Computed properties of Ir5Rh4 (Immm)

The starting structure is a calculated one from the Alexandria database (agm005536894).

Our DFT code relaxed the cell in r2SCAN, with our DFT code's soft PAW datasets, plane waves to 500 eV, Gaussian smearing of 0.1 eV. That geometry also served for the hybrid HSE06 (our DFT code). A copy was also relaxed with PBEsol (our DFT code) and the machine-learned potential MACE-MPA-0.

Computing times, on virtual CPUs of a shared AMD EPYC server
Method | k-points | One run
r2SCAN (our DFT code) | 12×12×12 | 3.1 min on 4 CPUs
r2SCAN (VASP) | 12×12×12 | not given
PBEsol (our DFT code) | 12×12×12 | 1.8 min on 2 CPUs
OFR2 (VASP) | 12×12×12 | not given
r2SCAN+D3(BJ)-ATM+SOC (our DFT code) | 12×12×12 | 4.4 min on 8 CPUs
HSE06 (our DFT code) | 11×11×11 | 1.7 min on 16 CPUs
HISS (our DFT code) | 11×11×11 | 4.2 min on 16 CPUs
MACE-MPA-0 | n/a | under 1 s on 1 CPU
One run is the wall time to compute the 9-atom cell from scratch, at fixed geometry with those k-points, plus any analysis of its bands, orbitals and charges, which differs between methods.

HSE06 tends to make a metal's bands too wide and its moments too large, so a GGA is often nearer to measurement. The density of states is a broadened average over interpolated bands, and can be 20% or more from the value at the Fermi level itself.

data_Ir5Rh4
_symmetry_space_group_name_H-M 'Immm'
_symmetry_Int_Tables_number 71
_cell_length_a 2.704
_cell_length_b 8.115
_cell_length_c 11.473
_cell_angle_alpha 90
_cell_angle_beta 90
_cell_angle_gamma 90
loop_
_atom_site_label
_atom_site_fract_x
_atom_site_fract_y
_atom_site_fract_z
Rh1 0 0.3315 0
Rh2 0 0 0.3328
Ir1 0 0 0
Ir2 0 0.3332 0.3326

Property | Method and value
Formation energy (eV/atom) | r2SCAN gives −0.018, PBEsol gives −0.018, MACE-MPA-0 gives −0.014
Volume per atom (Å³) | r2SCAN gives 13.98, PBEsol gives 13.80, MACE-MPA-0 gives 14.25
Bulk modulus (GPa) | PBEsol gives 347, MACE-MPA-0 gives 373
Density of states at E_F (states/eV per atom) | r2SCAN gives 1.02, HSE06 gives 0.80, PBEsol gives 1.03
Shear modulus (GPa) | PBEsol gives 212, MACE-MPA-0 gives 193
Debye temperature from elasticity (K) | PBEsol gives 468, MACE-MPA-0 gives 450
Highest phonon at Γ (cm⁻¹) | PBEsol gives 230, MACE-MPA-0 gives 210

It has no band gap in r2SCAN, and the states at the Fermi level are mainly Ir d and Rh d. It has none in HSE06 or HISS either.

At 0 K, PBEsol finds no imaginary vibration at the zone centre.